Relaxed structures: Sn5Ge5Si6

One point defect at a time was put into Sn5Ge5Si6: Sn-on-Ge antisite (site 1 of 5); Ge vacancy (site 2 of 5); Sn vacancy (site 3 of 5). The perfect cell has 32 atoms. Its lattice was held, and the atoms relaxed.

Sn5Ge5Si6 (P1), relaxed in r2SCAN:
32
Lattice="0 8.258 0 1.8536 4.129 -6.9616 -12.2044 -2.0645 -6.9043" pbc="T T T"
Sn -8.581 4.129 -12.012
Sn -8.581 8.258 -12.012
Si -6.107 4.128 -11.328
Si -6.107 8.257 -11.328
Ge -10.217 4.129 -10.026
Ge -10.217 8.258 -10.026
Sn -2.368 6.194 -9.183
Sn -2.368 10.323 -9.183
Ge -5.948 4.129 -8.903
Ge -5.948 8.258 -8.903
Ge -9.507 2.064 -8.83
Ge -9.507 6.193 -8.83
Si -3.574 4.129 -8.25
Si -3.574 8.258 -8.25
Si -7.137 2.064 -8.175
Si -7.137 6.193 -8.175
Si 0.561 4.129 -7.363
Si 0.561 8.259 -7.363
Sn -11.006 2.064 -6.731
Sn -11.006 6.193 -6.731
Ge -3.08 4.13 -5.915
Ge -3.08 8.259 -5.915
Sn -6.984 2.064 -5.564
Sn -6.984 6.193 -5.564
Ge -0.69 4.129 -5.186
Ge -0.69 8.258 -5.186
Sn -4.289 2.065 -4.967
Sn -4.289 6.194 -4.967
Si -0.358 2.065 -3.781
Si -0.358 6.194 -3.781
Si -1.665 2.065 -1.675
Si -1.665 6.194 -1.675

Sn5Ge5Si6 (P1), relaxed in PBEsol:
32
Lattice="0 8.2063 0 1.8532 4.1032 -6.9594 -12.163 -2.0516 -6.8919" pbc="T T T"
Sn -8.551 4.102 -11.985
Sn -8.551 8.205 -11.985
Si -6.08 4.102 -11.306
Si -6.08 8.205 -11.306
Ge -10.201 4.103 -10.003
Ge -10.201 8.206 -10.003
Sn -2.351 6.155 -9.186
Sn -2.351 10.258 -9.186
Ge -5.911 4.103 -8.883
Ge -5.911 8.206 -8.883
Ge -9.459 2.051 -8.826
Ge -9.459 6.154 -8.826
Si -7.101 2.051 -8.168
Si -3.549 4.103 -8.24
Si -7.101 6.154 -8.168
Si -3.549 8.206 -8.24
Si 0.551 4.104 -7.373
Si 0.551 8.207 -7.373
Sn -10.975 2.051 -6.735
Sn -10.975 6.154 -6.735
Ge -3.051 4.105 -5.909
Ge -3.051 8.208 -5.909
Sn -6.97 2.05 -5.565
Sn -6.97 6.153 -5.565
Ge -0.667 4.104 -5.174
Ge -0.667 8.207 -5.174
Sn -4.281 2.053 -4.969
Sn -4.281 6.156 -4.969
Si -0.372 2.052 -3.765
Si -0.372 6.155 -3.765
Si -1.656 2.052 -1.683
Si -1.656 6.155 -1.683

A neutral Sn-on-Ge antisite (site 1 of 5) in Sn5Ge5Si6 (P1), 32-atom cell, relaxed in r2SCAN:
32
Lattice="0 8.258 0 1.8536 4.129 -6.9616 -12.2044 -2.0645 -6.9043" pbc="T T T"
Sn -8.6 4.124 -12.031
Sn -8.588 8.262 -12.01
Si -6.117 4.127 -11.438
Si -6.113 8.257 -11.339
Ge -10.199 4.133 -10.018
Ge -10.236 8.253 -10.036
Sn -2.338 6.214 -9.184
Sn -2.337 10.303 -9.187
Sn -5.924 4.128 -8.89
Ge -5.957 8.258 -8.911
Ge -9.545 2.045 -8.828
Ge -9.539 6.211 -8.823
Si -3.58 8.259 -8.251
Si -7.199 1.979 -8.163
Si -3.424 4.129 -8.193
Si -7.195 6.278 -8.161
Si 0.537 4.126 -7.364
Si 0.56 8.262 -7.358
Sn -11.022 2.07 -6.721
Sn -11.04 6.187 -6.731
Ge -3.044 4.132 -5.857
Ge -3.084 8.258 -5.917
Sn -6.987 2.068 -5.586
Sn -6.987 6.188 -5.585
Ge -0.668 4.131 -5.159
Ge -0.697 8.257 -5.187
Sn -4.294 2.062 -4.968
Sn -4.297 6.198 -4.969
Si -0.36 2.062 -3.783
Si -0.335 6.196 -3.774
Si -1.648 2.076 -1.675
Si -1.648 6.183 -1.678

A neutral Sn-on-Ge antisite (site 1 of 5) in Sn5Ge5Si6 (P1), 32-atom cell, relaxed in PBEsol:
32
Lattice="0 8.2063 0 1.8532 4.1032 -6.9594 -12.163 -2.0516 -6.8919" pbc="T T T"
Sn -8.569 4.092 -12.006
Sn -8.557 8.213 -11.982
Si -6.092 4.1 -11.411
Si -6.087 8.206 -11.316
Ge -10.18 4.106 -9.996
Ge -10.219 8.202 -10.013
Sn -2.319 6.177 -9.193
Sn -2.321 10.237 -9.195
Sn -5.879 4.102 -8.864
Ge -5.919 8.207 -8.89
Ge -9.5 2.033 -8.82
Ge -9.495 6.172 -8.817
Si -7.165 1.966 -8.155
Si -3.389 4.104 -8.178
Si -7.162 6.238 -8.154
Si -3.555 8.206 -8.245
Si 0.518 4.101 -7.379
Si 0.553 8.211 -7.368
Sn -10.99 2.057 -6.719
Sn -11.016 6.145 -6.737
Ge -3.053 8.207 -5.916
Ge -3.016 4.107 -5.841
Sn -6.975 2.056 -5.583
Sn -6.973 6.147 -5.584
Ge -0.672 8.205 -5.177
Ge -0.642 4.107 -5.146
Sn -4.287 2.047 -4.975
Sn -4.289 6.163 -4.975
Si -0.374 2.05 -3.769
Si -0.347 6.159 -3.759
Si -1.638 2.068 -1.686
Si -1.64 6.142 -1.691

A neutral Ge vacancy (site 2 of 5) in Sn5Ge5Si6 (P1), 32-atom cell, relaxed in r2SCAN:
31
Lattice="0 8.258 0 1.8536 4.129 -6.9616 -12.2044 -2.0645 -6.9043" pbc="T T T"
Sn -8.558 8.257 -12.273
Si -6.605 4.126 -11.267
Si -6.136 8.255 -11.339
Sn -9.628 4.127 -10.475
Ge -10.087 8.257 -10.18
Sn -2.316 6.178 -9.228
Sn -2.197 10.34 -9.206
Ge -9.409 1.975 -8.893
Ge -5.98 4.12 -8.89
Ge -9.404 6.279 -8.885
Ge -5.879 8.267 -8.912
Si -3.562 4.111 -8.311
Si -3.493 8.277 -8.316
Si -7.093 2.009 -8.127
Si -7.076 6.249 -8.12
Si 0.705 4.16 -7.458
Si 0.715 8.229 -7.47
Sn -10.86 1.603 -6.674
Sn -10.866 6.657 -6.664
Ge -3.16 4.132 -5.963
Ge -3.053 8.259 -5.98
Sn -7.147 1.958 -5.5
Sn -7.135 6.294 -5.489
Ge -0.683 4.121 -5.334
Ge -0.629 8.269 -5.33
Sn -4.371 2.015 -5.003
Sn -4.353 6.246 -4.98
Si -0.164 6.19 -3.999
Si -0.255 2.067 -3.894
Si -1.596 2.059 -1.803
Si -1.401 6.202 -1.794

A neutral Ge vacancy (site 2 of 5) in Sn5Ge5Si6 (P1), 32-atom cell, relaxed in PBEsol:
31
Lattice="0 8.2063 0 1.8532 4.1032 -6.9594 -12.163 -2.0516 -6.8919" pbc="T T T"
Sn -8.53 8.207 -12.245
Si -6.659 4.091 -11.333
Si -6.1 8.198 -11.333
Sn -9.611 4.098 -10.51
Ge -10.06 8.207 -10.145
Sn -2.286 6.142 -9.219
Sn -2.158 10.277 -9.193
Ge -9.399 1.984 -8.867
Ge -5.974 4.091 -8.941
Ge -9.392 6.219 -8.864
Ge -5.856 8.212 -8.909
Si -3.561 4.083 -8.338
Si -3.475 8.231 -8.316
Si -7.07 2.003 -8.139
Si -7.052 6.198 -8.134
Si 0.734 4.141 -7.427
Si 0.748 8.179 -7.439
Sn -10.791 -1.561 -6.593
Sn -10.784 1.563 -6.597
Ge -3.15 4.108 -5.978
Ge -3.025 8.206 -5.974
Sn -7.131 1.93 -5.513
Sn -7.117 6.256 -5.504
Ge -0.678 4.098 -5.324
Ge -0.609 8.221 -5.311
Sn -4.361 2.003 -5.006
Sn -4.342 6.208 -4.976
Si -0.173 6.151 -3.978
Si -0.258 2.059 -3.88
Si -1.569 2.051 -1.781
Si -1.369 6.167 -1.767

A neutral Sn vacancy (site 3 of 5) in Sn5Ge5Si6 (P1), 32-atom cell, relaxed in r2SCAN:
31
Lattice="0 8.258 0 1.8536 4.129 -6.9616 -12.2044 -2.0645 -6.9043" pbc="T T T"
Sn -8.496 4.15 -11.977
Sn -8.515 8.23 -12.021
Si -6.041 8.224 -11.264
Si -6.024 4.158 -11.248
Ge -10.195 4.103 -10
Ge -10.154 8.285 -9.998
Sn -2.44 10.326 -9.318
Ge -5.947 4.099 -8.826
Ge -9.476 6.191 -8.832
Ge -5.953 8.285 -8.838
Ge -9.401 2.065 -8.724
Si -3.576 4.129 -8.242
Si -3.576 8.26 -8.245
Si -7.122 6.191 -8.112
Si -7.008 2.064 -7.913
Si 0.443 8.24 -7.451
Si 0.474 4.149 -7.441
Sn -11.115 2.034 -6.771
Sn -11.064 6.218 -6.762
Ge -3.249 3.786 -5.854
Ge -3.249 8.608 -5.852
Sn -6.946 6.192 -5.498
Ge -0.797 4.118 -5.253
Sn -6.454 2.065 -5.177
Ge -0.788 8.274 -5.241
Sn -4.184 6.195 -5.132
Si -0.295 2.079 -3.849
Si -0.366 6.184 -3.829
Sn -4.428 2.064 -2.565
Si -1.783 2.064 -1.866
Si -1.729 6.197 -1.747

A neutral Sn vacancy (site 3 of 5) in Sn5Ge5Si6 (P1), 32-atom cell, relaxed in PBEsol:
31
Lattice="0 8.2063 0 1.8532 4.1032 -6.9594 -12.163 -2.0516 -6.8919" pbc="T T T"
Sn -8.443 4.144 -11.953
Sn -8.448 8.149 -12.011
Si -5.955 4.158 -11.262
Si -5.961 8.133 -11.278
Ge -10.186 4.08 -9.989
Ge -10.112 8.228 -9.989
Sn -2.449 10.268 -9.333
Ge -5.913 8.225 -8.851
Ge -5.905 4.075 -8.837
Ge -9.444 6.148 -8.817
Ge -9.357 2.055 -8.737
Si -3.55 4.122 -8.211
Si -3.553 8.197 -8.218
Si -7.087 6.147 -8.119
Si -6.977 2.047 -7.933
Si 0.46 4.115 -7.408
Si 0.407 8.195 -7.421
Sn -11.095 2.016 -6.787
Sn -11.031 6.177 -6.73
Ge -3.297 3.653 -5.813
Ge -3.304 8.695 -5.815
Sn -6.912 6.15 -5.505
Sn -6.33 2.042 -5.24
Ge -0.828 4.077 -5.224
Sn -4.136 6.166 -5.172
Ge -0.825 8.242 -5.203
Si -0.302 2.069 -3.811
Si -0.406 6.146 -3.82
Sn -4.368 2.054 -2.578
Si -1.765 2.048 -1.819
Si -1.746 6.16 -1.732
